Relaxed structures: MgCd3Zn4O8

In MgCd3Zn4O8, every Zn atom was replaced by Mn or Sn. Each began in the structure of MgCd3Zn4O8, and the atoms and the lattice relaxed within its symmetry.

MgCd3Sn4O8 (P3m1), held on the lattice of MgCd3Zn4O8, relaxed in PBEsol (VASP):
{"group": "P3m1", "cell": {"a": 6.719, "c": 5.485}, "sites": [["Cd", "3d", 0.1789, 0.3579, 0.0072], ["Mg", "1a", 0, 0, 0.5953], ["O", "1a", 0, 0, 0.9419], ["O", "1c", "2/3", "1/3", 0.5243], ["O", "3d", 0.0072, 0.5036, 0.7912], ["O", "3d", 0.148, 0.2959, 0.4684], ["Sn", "1c", "2/3", "1/3", 0.9377], ["Sn", "3d", 0.0052, 0.5026, 0.4108]]}
